Relaxed structures: NbSSe

In NbSSe, one Nb atom in 8 (next to 6 S) was replaced by Mo, Ta or Bi. All runs used one cell of 24 atoms, in which the atoms and the lattice relaxed.

Mo substituting for Nb (next to 6 S) in NbSSe (P-6m2), 1 in 8, relaxed in PBE+D3(BJ) (GPAW):
{"group": "P-6m2", "cell": {"a": 6.681, "c": 12.204}, "sites": [["Mo", "1c", "1/3", "2/3", 0], ["Nb", "1b", 0, 0, 0.5], ["Nb", "3j", 0.3285, 0.1642, 0], ["Nb", "3k", 0.001, 0.5005, 0.5], ["S", "2g", 0, 0, 0.1279], ["S", "6n", 0.0043, 0.5021, 0.1246], ["Se", "2h", "1/3", "2/3", 0.3593], ["Se", "6n", 0.3337, 0.1669, 0.3601]]}

Ta substituting for Nb (next to 6 S) in NbSSe (P-6m2), 1 in 8, relaxed in PBE+D3(BJ) (GPAW):
{"group": "P-6m2", "cell": {"a": 6.716, "c": 12.229}, "sites": [["Nb", "1b", 0, 0, 0.5], ["Nb", "3j", 0.3261, 0.1631, 0], ["Nb", "3k", 0.5003, 0.0005, 0.5], ["S", "2g", 0, 0, 0.1286], ["S", "6n", 0.5003, 0.0006, 0.1254], ["Se", "2h", "1/3", "2/3", 0.361], ["Se", "6n", 0.3334, 0.1667, 0.3607], ["Ta", "1c", "1/3", "2/3", 0]]}

Bi substituting for Nb (next to 6 S) in NbSSe (P-6m2), 1 in 8, relaxed in PBE+D3(BJ) (GPAW):
{"group": "P-6m2", "cell": {"a": 6.871, "c": 12.17}, "sites": [["Bi", "1c", "1/3", "2/3", 0], ["Nb", "1b", 0, 0, 0.5], ["Nb", "3j", 0.3471, 0.1736, 0], ["Nb", "3k", 0.5011, 0.0022, 0.5], ["S", "2g", 0, 0, 0.1221], ["S", "6n", 0.5159, 0.0318, 0.1328], ["Se", "2h", "1/3", "2/3", 0.3625], ["Se", "6n", 0.3323, 0.1662, 0.3623]]}
